Crystal record: AgHgAl2O4 (P-6m2)

AgHgAl2O4 was modelled from AgAuAl2O4 (P-6m2) by replacing Au by Hg.

Method
r2SCAN: meta-GGA DFT (VASP), gave the structure
PBEsol: plane-wave DFT (Quantum ESPRESSO), relaxed for itself
MACE-MPA-0: machine-learned potential, relaxed for itself

Computing times, on virtual CPUs of a shared AMD EPYC server
Method | k-points | One run
r2SCAN (VASP) | 15×15×3 | not given
r2SCAN (GPAW) | 15×15×3 | 3 min on 8 CPUs
PBEsol (Quantum ESPRESSO) | 15×15×3 | not given
SCAN (VASP) | 15×15×3 | not given
MACE-MPA-0 | n/a | under 1 s on 1 CPU
One run is the wall time to compute the 8-atom cell from scratch, at fixed geometry with those k-points, plus any analysis of its bands, orbitals and charges, which differs between methods.

The density of states is a broadened average over interpolated bands, and can be 20% or more from the value at the Fermi level itself.

Structure
The crystal is hexagonal (P-6m2). Its primitive cell in JSON:
{"lattice_angstrom": [[2.8885, 0.0, 0.0], [-1.4443, 2.5016, 0.0], [0.0, 0.0, 12.8431]], "species": ["O", "O", "O", "O", "Al", "Al", "Ag", "Hg"], "fractional": [[0.0, 0.0, 0.162], [0.0, 0.0, 0.838], [0.3333, 0.6667, 0.31], [0.3333, 0.6667, 0.69], [0.6667, 0.3333, 0.2385], [0.6667, 0.3333, 0.7615], [0.0, 0.0, 0.0], [0.3333, 0.6667, 0.5]]}

Properties
Property | Method and value
Formation energy (eV/atom) | r2SCAN gives −2.141, PBEsol gives −1.964, MACE-MPA-0 gives −2.023
Volume per atom (Å³) | r2SCAN gives 11.60, PBEsol gives 11.57, MACE-MPA-0 gives 12.21
Bulk modulus (GPa) | MACE-MPA-0 gives 113
Density of states at E_F (states/eV per atom) | r2SCAN gives 0.38, PBEsol gives 0.42

It has no band gap in r2SCAN, and the states at the Fermi level are mainly O p and Ag d. RPA@r2SCAN in the program VASP has no result, as it didn't converge within the allowed steps.

Stability
At 0 K, MACE-MPA-0 finds a vibration that is very soft or unstable.